Computed properties of ScTiPbN (P-6m2)

ScTiPbN was modelled from ScTiSnN (P-3m1) by replacing Sn by Pb, then rearranging the Sc and Ti atoms into a pattern of space group P-6m2.

The geometry is from r2SCAN (our DFT code, 500 eV cutoff) under symmetry constraints. Single-point runs followed with the hybrid HSE06 (our DFT code). Values from PBEsol (our DFT code) follow a separate relaxation.

Computing times, on virtual CPUs of a shared AMD EPYC server
Method | k-points | One run
r2SCAN (our DFT code) | 11×11×1 | 64 s on 1 CPU
r2SCAN (VASP) | 11×11×1 | not given
PBEsol (our DFT code) | 11×11×1 | 30 s on 1 CPU
TM (VASP) | 11×11×1 | not given
r2SCAN+SOC (our DFT code) | 11×11×1 | 2.1 min on 2 CPUs
HSE06 (our DFT code) | 10×10×1 | 89 s on 6 CPUs
One run is the wall time to compute the 16-atom cell from scratch, at fixed geometry with those k-points, plus any analysis of its bands, orbitals and charges, which differs between methods.

HSE06 tends to make a metal's bands too wide and its moments too large, so a GGA is often nearer to measurement. The density of states is a broadened average over interpolated bands, and can be 20% or more from the value at the Fermi level itself.

The crystal is hexagonal (P-6m2). Its primitive cell in fractional coordinates:
a, b, c = 3.252, 3.252, 28.301 Å; α, β, γ = 90°, 90°, 120°
N 0 0 0.9949
N 0 0 0.5051
N 0 0 0.2551
N 0 0 0.7449
Sc 0.3333 0.6667 0.0361
Sc 0.6667 0.3333 0.4638
Sc 0.3333 0.6667 0.2139
Sc 0.6667 0.3333 0.7862
Ti 0.3333 0.6667 0.5417
Ti 0.6667 0.3333 0.9579
Ti 0.3333 0.6667 0.7083
Ti 0.6667 0.3333 0.2921
Pb 0.3333 0.6667 0.3749
Pb 0.3333 0.6667 0.8751
Pb 0.6667 0.3333 0.125
Pb 0.6667 0.3333 0.625

Property | Method and value
Formation energy (eV/atom) | r2SCAN gives −1.179, PBEsol gives −1.170
Volume per atom (Å³) | r2SCAN gives 16.20, PBEsol gives 15.82
Bulk modulus (GPa) | PBEsol gives 124
Density of states within 0.4 eV of E_F (states/eV per atom) | r2SCAN gives 0.54, HSE06 gives 0.42, PBEsol gives 0.55

It has no band gap in r2SCAN, and the states at the Fermi level are mainly Ti d and Sc d. It has none in HSE06 either. The machine-learned potential MACE-MPA-0 disagrees on the bulk modulus, giving 88 GPa.

At 0 K, PBEsol finds no imaginary vibration at the zone centre. In r2SCAN another ordering, of space group P-3m1, lies 16 meV/atom lower.